Relaxed structures from a DFT study of Mo on Zn's site in ZnO (P63mc)

They can include metastable forms and reference structures, such as a clean host or a free molecule. Learned potentials proposed many of the starting structures, and made any amorphous part.

A periodic cell (MoO70Zn69, charge +3, atomic moments summing to 0.9 μB), relaxed in r2SCAN:
140
Lattice="9.7064 5.604 -5.2116 3.2355 11.208 5.2116 11.3242 -2.802 5.2116" pbc="T T T"
O 9.712 7.473 -3.553
O 8.099 4.68 -3.236
O 11.311 4.679 -3.24
Zn 6.463 3.737 -2.602
Zn 9.708 3.734 -2.578
Zn 8.062 6.525 -2.616
Zn 11.343 6.531 -2.634
O 16.154 3.727 -0.657
O 8.112 6.55 -0.678
O 11.309 6.558 -0.685
O 9.715 9.316 -0.688
O 6.47 3.743 -0.638
O 12.923 3.749 -0.636
O 9.701 3.753 -0.619
O 14.554 6.543 -0.634
O 12.953 9.352 -0.59
O 11.322 12.139 -0.639
O 1.602 0.973 -0.529
O 19.401 3.739 -0.484
Zn 3.363 1.926 0.05
Zn 6.478 1.88 -0.009
Zn 9.676 1.894 -0.014
Zn 12.963 1.895 -0.017
Zn 4.869 4.679 0.003
Zn 8.079 4.688 -0.006
Zn 11.315 4.7 -0.01
Zn 14.533 4.683 -0.013
Zn 6.481 7.452 -0.008
Zn 9.712 7.475 0.009
Zn 12.929 7.473 -0.012
Zn 16.151 7.492 -0.008
Zn 8.11 10.25 -0.012
Zn 11.311 10.269 -0.013
Zn 14.569 10.282 0.047
Zn 12.942 13.049 -0.016
Zn 17.616 4.742 0.052
O 4.839 -0.917 1.962
O 3.225 1.885 1.987
O 6.455 1.882 1.966
O 9.695 1.868 1.978
O 12.956 1.869 1.974
O 16.19 1.877 1.953
O 1.626 4.65 1.983
O 4.84 4.662 1.971
O 8.075 4.673 1.963
O 11.327 4.669 1.961
O 14.573 4.667 1.96
O 17.805 4.676 1.979
O 6.467 7.457 1.962
O 9.7 7.47 1.967
O 12.931 7.458 1.971
O 16.187 7.457 1.97
O 19.413 7.455 1.974
O 8.088 10.277 1.96
O 11.303 10.28 1.969
O 17.814 10.27 1.962
O 9.708 13.094 1.956
O 12.932 13.096 1.964
O 16.181 13.097 1.961
O 14.562 10.279 2.063
Zn 11.328 1.026 2.508
Zn 4.854 0.94 2.608
Zn 14.587 0.949 2.589
Zn 8.06 0.958 2.587
Zn 6.463 3.75 2.608
Zn 16.171 3.731 2.611
Zn 9.698 3.763 2.572
Zn 12.95 3.76 2.585
Zn 4.86 6.524 2.606
Zn 8.083 6.535 2.599
Zn 11.309 6.532 2.6
Zn 14.556 6.533 2.586
Zn 17.791 6.542 2.634
Zn 21.034 6.552 2.573
Zn 6.491 9.316 2.57
Zn 9.694 9.333 2.6
Zn 12.893 9.317 2.563
Zn 16.227 9.316 2.574
Zn 19.421 9.339 2.608
Zn 8.115 12.138 2.583
Zn 11.316 12.149 2.586
Zn 17.792 12.142 2.58
Zn 14.56 12.201 2.573
Zn 16.182 14.953 2.609
Zn 3.251 3.746 2.658
O 8.094 0.935 4.569
O 14.556 0.932 4.566
O 6.466 3.747 4.592
O 9.712 3.735 4.553
O 12.939 3.736 4.564
O 16.181 3.731 4.575
O 4.858 6.533 4.59
O 8.091 6.539 4.57
O 11.313 6.53 4.575
O 14.564 6.531 4.568
O 17.807 6.523 4.593
O 6.474 9.345 4.551
O 9.694 9.334 4.575
O 12.919 9.328 4.616
O 16.196 9.323 4.609
O 19.414 9.317 4.575
O 3.236 9.353 4.565
O 8.092 12.139 4.562
O 17.782 12.136 4.563
O 21.009 12.13 4.553
O 11.321 12.151 4.568
O 14.554 12.166 4.606
O 11.343 0.895 4.673
Zn 14.56 10.275 4.805
Mo 11.262 -0.984 4.905
Zn 9.61 1.948 5.25
Zn 8.09 4.683 5.19
Zn 11.321 4.669 5.2
Zn 14.572 4.669 5.201
Zn 12.936 7.422 5.173
Zn 16.185 7.431 5.195
Zn 6.483 7.466 5.189
Zn 9.7 7.468 5.2
Zn 4.875 10.145 5.249
Zn 21.025 10.247 5.195
Zn 8.087 10.271 5.201
Zn 11.278 10.295 5.175
Zn 17.83 10.282 5.193
Zn 19.394 13.068 5.189
Zn 13.046 1.94 5.255
Zn 22.618 12.89 5.262
O 11.329 4.649 7.173
O 14.561 4.65 7.177
O 9.708 7.475 7.179
O 12.947 7.454 7.178
O 16.17 7.457 7.188
O 11.311 10.293 7.18
O 17.802 10.285 7.186
Zn 12.885 9.309 7.579
Zn 16.257 9.293 7.702
Zn 12.945 3.73 7.814
Zn 11.304 6.513 7.786
Zn 14.56 6.502 7.793
Zn 9.676 9.338 7.787
O 14.55 10.263 7.937

A periodic cell (MoO36Zn35, charge +4), relaxed in HSE06:
72
Lattice="9.7064 0 0 4.8532 8.406 0 0 0 10.4233" pbc="T T T"
Zn 3.391 1.944 0.044
Zn 6.335 1.941 0.041
Zn 7.958 4.767 0.045
Zn 11.469 4.764 0.044
Zn 6.492 7.305 0.044
Zn 12.939 7.312 0.042
Zn 9.716 7.476 0.024
O 9.71 1.865 1.726
O 4.857 4.669 1.939
O 3.227 1.87 1.965
O 6.487 1.87 1.964
O 8.097 4.659 1.965
O 11.323 4.657 1.965
O 6.468 7.48 1.964
O 9.711 7.471 1.978
O 12.955 7.481 1.964
Zn 4.856 0.922 2.626
Zn 3.261 3.748 2.633
Zn 6.451 3.748 2.632
Zn 4.856 6.51 2.632
Zn 8.104 6.543 2.628
Zn 11.318 6.543 2.626
Zn 1.811 0.823 2.735
Zn 7.898 0.821 2.737
Zn 9.709 3.957 2.737
O 1.621 0.937 4.633
O 4.859 0.937 4.575
O 8.095 0.936 4.634
O 3.245 3.74 4.58
O 6.474 3.741 4.58
O 9.712 3.736 4.636
O 4.861 6.537 4.58
O 8.096 6.54 4.577
O 11.331 6.54 4.575
Zn 3.28 1.896 5.212
Zn 6.438 1.898 5.214
Zn 9.711 1.869 5.204
Zn 4.86 4.673 5.212
Zn 8.053 4.694 5.215
Zn 11.373 4.694 5.213
Zn 6.475 7.428 5.213
Zn 12.952 7.427 5.214
Zn 9.715 7.476 5.201
O 3.251 1.876 7.202
O 6.462 1.877 7.204
O 4.858 4.669 7.188
O 8.079 4.676 7.205
O 11.342 4.675 7.202
O 6.475 7.456 7.203
O 9.712 7.472 7.175
O 12.948 7.455 7.203
O 9.709 1.866 7.28
Zn 1.662 0.909 7.555
Zn 8.05 0.908 7.559
Zn 9.71 3.781 7.552
Zn 4.856 0.912 7.783
Zn 3.256 3.744 7.788
Zn 6.458 3.745 7.79
Zn 4.858 6.518 7.788
Zn 8.112 6.548 7.782
Zn 11.31 6.547 7.784
O 4.861 0.92 9.78
O 3.229 3.73 9.782
O 6.494 3.731 9.784
O 8.113 6.549 9.778
O 11.318 6.548 9.78
O 4.862 6.557 9.783
O 1.477 1.028 9.864
O 8.239 1.02 9.863
O 9.718 3.563 9.865
Mo 9.706 1.865 10.396
Zn 4.861 4.673 10.4

A periodic cell (MoO36Zn35, charge +3, net moment 1 μB), relaxed in HSE06:
72
Lattice="9.7064 0 0 4.8532 8.406 0 0 0 10.4233" pbc="T T T"
Zn 3.314 1.933 0.05
Zn 7.988 4.74 0.037
Zn 11.401 4.722 0.047
Zn 6.474 7.36 0.037
Zn 9.689 7.474 0.002
Zn 6.296 1.947 0.061
Zn 12.908 7.3 0.059
O 9.693 1.872 1.68
O 4.835 4.672 1.939
O 3.223 1.879 1.987
O 6.443 1.877 1.99
O 8.06 4.675 1.972
O 11.316 4.67 1.984
O 6.452 7.463 1.971
O 9.688 7.473 1.965
O 12.927 7.46 1.987
Zn 9.684 3.79 2.548
Zn 1.646 0.903 2.55
Zn 4.825 0.913 2.633
Zn 8.004 0.896 2.575
Zn 3.24 3.751 2.628
Zn 6.432 3.756 2.623
Zn 4.842 6.513 2.622
Zn 8.084 6.546 2.627
Zn 11.283 6.54 2.632
O 1.596 0.935 4.547
O 9.688 3.732 4.545
O 4.832 0.929 4.592
O 8.074 0.937 4.567
O 3.222 3.74 4.588
O 6.454 3.745 4.583
O 4.841 6.536 4.582
O 8.078 6.542 4.587
O 11.3 6.538 4.59
Zn 9.694 1.872 4.861
Zn 3.234 1.883 5.183
Zn 6.422 1.891 5.175
Zn 4.838 4.672 5.213
Zn 8.056 4.684 5.186
Zn 11.325 4.678 5.185
Zn 12.927 7.435 5.175
Zn 6.457 7.452 5.183
Zn 9.69 7.473 5.215
O 3.202 1.87 7.176
O 6.449 1.873 7.174
O 4.833 4.669 7.191
O 8.073 4.659 7.178
O 11.297 4.654 7.177
O 6.446 7.476 7.177
O 9.69 7.473 7.192
O 12.927 7.464 7.173
Zn 8.005 0.895 7.613
Zn 1.663 0.893 7.717
Zn 9.685 3.81 7.737
Zn 4.825 0.927 7.786
Zn 3.224 3.74 7.793
Zn 6.442 3.744 7.792
Zn 4.838 6.524 7.791
Zn 8.075 6.538 7.777
Zn 11.295 6.531 7.784
O 9.665 1.847 7.985
O 4.822 0.932 9.775
O 3.218 3.739 9.777
O 6.473 3.735 9.776
O 8.08 6.543 9.764
O 11.294 6.53 9.773
O 4.841 6.564 9.777
O 1.568 0.983 9.918
O 9.708 3.685 9.91
O 8.072 0.945 9.975
Mo 9.624 1.821 10.14
Zn 4.844 4.68 10.396

A periodic cell (MoO36Zn35, charge +2, net moment 2 μB), relaxed in HSE06:
72
Lattice="9.7064 0 0 4.8532 8.406 0 0 0 10.4233" pbc="T T T"
Zn 3.323 1.904 0.037
Zn 6.396 1.903 0.036
Zn 8.028 4.729 0.037
Zn 11.401 4.725 0.037
Zn 6.494 7.387 0.036
Zn 12.935 7.386 0.036
Zn 9.715 7.475 0.007
O 9.709 1.865 1.792
O 3.229 1.866 1.984
O 6.484 1.866 1.984
O 4.858 4.67 1.953
O 8.099 4.662 1.982
O 11.321 4.66 1.984
O 6.472 7.48 1.982
O 9.71 7.471 1.972
O 12.949 7.479 1.983
Zn 1.645 0.918 2.64
Zn 4.855 0.922 2.622
Zn 8.064 0.917 2.642
Zn 3.252 3.743 2.619
Zn 6.461 3.743 2.62
Zn 9.709 3.762 2.64
Zn 4.857 6.521 2.62
Zn 8.1 6.541 2.623
Zn 11.318 6.54 2.622
O 1.6 0.949 4.601
O 4.86 0.934 4.585
O 8.119 0.949 4.603
O 3.247 3.741 4.583
O 6.475 3.741 4.583
O 9.713 3.71 4.601
O 4.861 6.536 4.583
O 8.098 6.541 4.586
O 11.33 6.54 4.585
Zn 3.252 1.88 5.193
Zn 6.468 1.88 5.193
Zn 4.862 4.673 5.217
Zn 8.085 4.677 5.194
Zn 11.344 4.676 5.193
Zn 6.477 7.462 5.194
Zn 9.715 7.475 5.21
Zn 12.952 7.46 5.193
Zn 9.714 1.87 5.281
O 3.246 1.874 7.183
O 6.466 1.874 7.183
O 4.858 4.67 7.197
O 8.085 4.673 7.185
O 11.338 4.672 7.183
O 6.474 7.463 7.185
O 9.711 7.472 7.19
O 12.947 7.46 7.183
O 9.709 1.866 7.362
Zn 1.681 0.9 7.72
Zn 8.03 0.897 7.718
Zn 9.711 3.804 7.719
Zn 4.856 0.928 7.793
Zn 3.247 3.74 7.802
Zn 6.468 3.739 7.802
Zn 4.857 6.529 7.802
Zn 8.098 6.54 7.791
Zn 11.322 6.539 7.793
O 1.618 0.945 9.817
O 4.858 0.931 9.784
O 8.097 0.937 9.816
O 3.232 3.732 9.791
O 6.493 3.732 9.792
O 9.717 3.727 9.815
O 8.104 6.544 9.781
O 11.325 6.541 9.783
O 4.862 6.557 9.792
Mo 9.708 1.867 10.244
Zn 4.862 4.673 10.406

A periodic cell (MoO36Zn35, charge +4), relaxed in DD-RSH-CAM:
72
Lattice="9.7064 0 0 4.8532 8.406 0 0 0 10.4233" pbc="T T T"
Zn 3.383 1.944 0.045
Zn 6.337 1.941 0.044
Zn 7.96 4.76 0.046
Zn 11.466 4.756 0.046
Zn 6.488 7.311 0.045
Zn 12.94 7.315 0.044
Zn 9.715 7.475 0.018
O 9.711 1.866 1.72
O 4.857 4.669 1.941
O 3.23 1.869 1.968
O 6.485 1.87 1.968
O 8.096 4.661 1.968
O 11.325 4.66 1.968
O 6.469 7.479 1.968
O 9.711 7.472 1.977
O 12.953 7.479 1.968
Zn 4.857 0.921 2.624
Zn 3.262 3.748 2.633
Zn 6.452 3.748 2.633
Zn 4.857 6.511 2.633
Zn 8.104 6.544 2.625
Zn 11.317 6.544 2.624
Zn 1.821 0.819 2.733
Zn 7.892 0.817 2.735
Zn 9.71 3.966 2.734
O 1.627 0.933 4.634
O 4.86 0.934 4.575
O 8.091 0.933 4.635
O 3.247 3.74 4.582
O 6.473 3.742 4.582
O 9.712 3.742 4.635
O 4.861 6.534 4.582
O 8.097 6.541 4.575
O 11.329 6.54 4.575
Zn 3.284 1.897 5.213
Zn 6.435 1.898 5.213
Zn 9.713 1.87 5.178
Zn 4.86 4.672 5.22
Zn 8.051 4.695 5.213
Zn 11.376 4.695 5.213
Zn 6.476 7.424 5.213
Zn 12.952 7.423 5.212
Zn 9.714 7.475 5.208
O 3.252 1.876 7.202
O 6.462 1.877 7.201
O 9.71 1.867 7.245
O 4.858 4.67 7.196
O 8.079 4.676 7.203
O 11.342 4.676 7.202
O 6.474 7.456 7.203
O 9.711 7.472 7.184
O 12.948 7.456 7.201
Zn 1.656 0.914 7.533
Zn 8.058 0.913 7.535
Zn 9.711 3.774 7.532
Zn 4.857 0.915 7.787
Zn 3.254 3.744 7.79
Zn 6.46 3.743 7.79
Zn 4.857 6.521 7.79
Zn 8.109 6.547 7.787
Zn 11.313 6.546 7.787
O 4.858 0.924 9.787
O 3.231 3.731 9.787
O 6.492 3.73 9.788
O 8.108 6.546 9.785
O 11.32 6.543 9.786
O 4.861 6.556 9.787
O 1.452 1.04 9.873
O 8.262 1.033 9.873
O 9.717 3.537 9.873
Mo 9.709 1.868 10.408
Zn 4.861 4.673 10.4

A periodic cell (MoO36Zn35, charge +3, net moment 1 μB), relaxed in DD-RSH-CAM:
72
Lattice="9.7064 0 0 4.8532 8.406 0 0 0 10.4233" pbc="T T T"
Zn 3.308 1.929 0.047
Zn 7.988 4.737 0.036
Zn 11.395 4.717 0.043
Zn 6.471 7.361 0.038
Zn 6.296 1.945 0.063
Zn 12.907 7.3 0.061
O 9.698 1.873 1.677
O 4.836 4.672 1.94
O 3.228 1.881 1.984
O 6.441 1.88 1.992
O 8.058 4.676 1.972
O 11.322 4.674 1.982
O 6.452 7.458 1.973
O 9.688 7.473 1.963
O 12.926 7.457 1.99
Zn 1.658 0.899 2.538
Zn 9.687 3.802 2.535
Zn 4.827 0.913 2.631
Zn 7.998 0.892 2.563
Zn 3.24 3.751 2.627
Zn 6.433 3.757 2.625
Zn 4.842 6.512 2.624
Zn 8.086 6.545 2.626
Zn 11.283 6.54 2.63
O 1.598 0.934 4.534
O 9.687 3.736 4.531
O 4.832 0.93 4.59
O 8.074 0.936 4.557
O 3.22 3.739 4.589
O 6.453 3.743 4.585
O 4.841 6.536 4.584
O 8.076 6.541 4.588
O 11.3 6.538 4.59
Zn 9.694 1.873 4.825
Zn 3.231 1.881 5.185
Zn 6.424 1.888 5.175
Zn 4.836 4.671 5.215
Zn 8.057 4.682 5.187
Zn 11.321 4.677 5.186
Zn 12.926 7.438 5.175
Zn 6.456 7.453 5.186
Zn 9.689 7.473 5.215
O 3.2 1.868 7.18
O 6.455 1.873 7.175
O 4.834 4.67 7.193
O 8.076 4.658 7.181
O 11.296 4.655 7.18
O 6.446 7.481 7.181
O 9.689 7.473 7.191
O 12.928 7.471 7.174
Zn 8.008 0.898 7.629
Zn 1.666 0.893 7.742
Zn 4.828 0.928 7.78
Zn 3.223 3.74 7.788
Zn 6.444 3.744 7.787
Zn 9.686 3.814 7.754
Zn 4.837 6.527 7.787
Zn 8.075 6.54 7.775
Zn 11.296 6.534 7.779
O 9.668 1.852 8.013
O 4.821 0.933 9.772
O 3.215 3.737 9.776
O 6.471 3.733 9.777
O 8.078 6.541 9.764
O 11.295 6.527 9.77
O 4.839 6.561 9.777
O 1.552 0.986 9.928
O 9.704 3.666 9.918
O 8.091 0.952 9.993
Mo 9.623 1.822 10.146
Zn 4.841 4.677 10.395
Zn 9.688 7.474 10.42

A periodic cell (MoO36Zn35, charge +2, net moment 2 μB), relaxed in DD-RSH-CAM:
72
Lattice="9.7064 0 0 4.8532 8.406 0 0 0 10.4233" pbc="T T T"
Zn 3.32 1.904 0.033
Zn 6.398 1.902 0.032
Zn 8.029 4.726 0.033
Zn 11.399 4.723 0.033
Zn 6.492 7.388 0.033
Zn 12.936 7.388 0.032
Zn 9.714 7.474 0.005
O 9.709 1.866 1.802
O 3.231 1.866 1.982
O 6.482 1.867 1.981
O 4.858 4.67 1.954
O 8.098 4.664 1.98
O 11.322 4.662 1.982
O 6.472 7.478 1.98
O 9.71 7.471 1.972
O 12.949 7.478 1.981
Zn 1.653 0.914 2.64
Zn 4.856 0.922 2.621
Zn 8.057 0.913 2.642
Zn 3.252 3.743 2.618
Zn 6.462 3.743 2.618
Zn 9.709 3.771 2.64
Zn 4.857 6.522 2.618
Zn 8.101 6.542 2.622
Zn 11.319 6.541 2.621
O 1.602 0.948 4.602
O 4.859 0.934 4.585
O 8.116 0.948 4.604
O 3.247 3.74 4.583
O 6.475 3.741 4.583
O 9.713 3.712 4.602
O 4.861 6.536 4.583
O 8.098 6.541 4.586
O 11.329 6.54 4.585
Zn 3.253 1.88 5.193
Zn 6.466 1.88 5.193
Zn 4.861 4.673 5.216
Zn 8.083 4.677 5.194
Zn 11.345 4.676 5.193
Zn 6.476 7.46 5.194
Zn 9.714 7.474 5.21
Zn 12.952 7.459 5.193
Zn 9.713 1.87 5.271
O 3.245 1.872 7.184
O 6.468 1.872 7.184
O 4.858 4.67 7.199
O 8.087 4.673 7.186
O 11.335 4.672 7.184
O 6.475 7.465 7.186
O 9.711 7.472 7.192
O 12.946 7.463 7.185
O 9.709 1.867 7.357
Zn 1.677 0.902 7.718
Zn 8.035 0.9 7.716
Zn 9.711 3.8 7.718
Zn 4.856 0.929 7.793
Zn 3.246 3.739 7.801
Zn 6.469 3.739 7.801
Zn 4.857 6.531 7.801
Zn 8.097 6.54 7.792
Zn 11.324 6.538 7.793
O 1.607 0.949 9.818
O 4.859 0.931 9.787
O 8.111 0.945 9.818
O 3.232 3.732 9.793
O 6.491 3.731 9.794
O 9.716 3.716 9.816
O 8.101 6.543 9.785
O 11.326 6.541 9.787
O 4.861 6.555 9.794
Mo 9.71 1.868 10.269
Zn 4.861 4.672 10.406
